Tetragonal InAl3N2As2 from first principles

This crystal was built from InAl3P2As2 (P-4m2; itself made from AlAs by substitution) by replacing P by N.

Structure relaxed by PBEsol in the program VASP. Relaxed separately: the machine-learned potential PET-OMAD-S and r2SCAN (VASP).

Computing times, on virtual CPUs of a shared server
Method | k-points | One run
PBEsol (VASP) | 9×9×3 | 67 s on 1 CPU
r2SCAN (VASP) | 9×9×3 | 2.1 min on 1 CPU
PET-OMAD-S | n/a | under 1 s on 1 CPU
One run is the wall time to compute the 8-atom cell from scratch, at fixed geometry with those k-points, plus any analysis of its bands, orbitals and charges, which differs between methods.

The hardness isn't simulated, but is estimated as 0.151 times the shear modulus, by Teter's empirical rule. In tests on known covalent crystals, that was typically within 20% of the measured hardness, and at times 50% off. It leaves out the hardening of real samples by alloying, dopants and other defects.

The crystal is tetragonal (P-4m2). Its primitive cell in extended XYZ format, in Å:
8
Lattice="3.6845 0 0 0 3.6845 0 0 0 9.6742" pbc="T T T"
Al 0 0 8.102
Al 0 0 1.572
Al 1.842 1.842 0
N 1.842 0 0.697
N 0 1.842 8.978
As 1.842 0 6.584
As 0 1.842 3.091
In 1.842 1.842 4.837

Property | PBEsol | PET-OMAD-S | r2SCAN
Band gap (eV) | 0.10 | n/a | 0.53
Formation energy (eV/atom) | −0.544 | −0.541 | −0.673
Volume per atom (Å³) | 16.42 | 16.49 | 16.45
Bulk modulus (GPa) | 110 | 108 | n/a
Vickers hardness estimate (GPa) | 7.5 | 5.9 | n/a
Shear modulus (GPa) | 50 | 39 | n/a
Debye temperature from elasticity (K) | 424 | 379 | n/a
Highest phonon at Γ (cm⁻¹) | 598 | 594 | n/a

At 0 K, PBEsol finds no imaginary vibration at the zone centre.